Mg2Ta2O7 (Fd-3m)

Mg2Ta2O7 was built from Ca2Ta2O7 (Fd-3m) by replacing Ca by Mg.

Structure relaxed by r2SCAN in our DFT code. Also run on that structure: the hybrid HSE06 (our DFT code) and the hybrid HISS+SOC (our DFT code). Relaxed separately: PBEsol (our DFT code).

Computing times, on virtual CPUs of a shared AMD EPYC server
Method | k-points | One run
r2SCAN (our DFT code) | 4×4×4 | 32 s on 1 CPU
PBEsol (our DFT code) | 4×4×4 | 19 s on 1 CPU
MS1 (VASP) | 4×4×4 | not given
r2SCAN+D3(BJ)-ATM (our DFT code) | 4×4×4 | 46 s on 2 CPUs
HSE06 (our DFT code) | 2×2×2 | 33 s on 1 CPU
HISS+SOC (our DFT code) | 2×2×2 | 2.5 min on 2 CPUs
One run is the wall time to compute the 22-atom cell from scratch, at fixed geometry with those k-points, plus any analysis of its bands, orbitals and charges, which differs between methods.

A machine-learned potential finds that this structure, once disturbed, distorts and gains at least 15 meV per atom. HISS is a doubly range-separated hybrid on PBE, with exact exchange only at middle range.

Band gap (eV): r2SCAN gives 3.53, HSE06 gives 4.48, PBEsol gives 2.94, HISS+SOC gives 5.28
Formation energy (eV/atom): r2SCAN gives −2.919, PBEsol gives −2.727
Volume per atom (Å³): r2SCAN gives 12.00, PBEsol gives 11.98
Bulk modulus (GPa): PBEsol gives 144
Harmonic-mean electron mass (m_e): r2SCAN gives 0.532, PBEsol gives 0.460
Mean electronic permittivity: r2SCAN gives 4.54, PBEsol gives 5.05
Shear modulus (GPa): PBEsol gives 91
Debye temperature from elasticity (K): PBEsol gives 536
Highest TO phonon at Γ (cm⁻¹): r2SCAN gives 958, PBEsol gives 940

In r2SCAN the gap is direct; the valence edge is mainly O p; the conduction edge is mainly Mg s and Ta d.

At 0 K, r2SCAN finds it unstable, with imaginary vibration at the zone centre (down to 128i cm⁻¹).

Cubic, Fd-3m (No. 227, origin choice 1), with a = 10.184 Å
O 8a (0, 0, 0), 48f (0, 0, 0.3006)
Mg 16c (0.1250, 0.1250, 0.1250)
Ta 16d (0.1250, 0.1250, 0.6250)

Mg has 8 O at 2.20 to 2.54 Å; Ta has 6 O at 1.95 Å.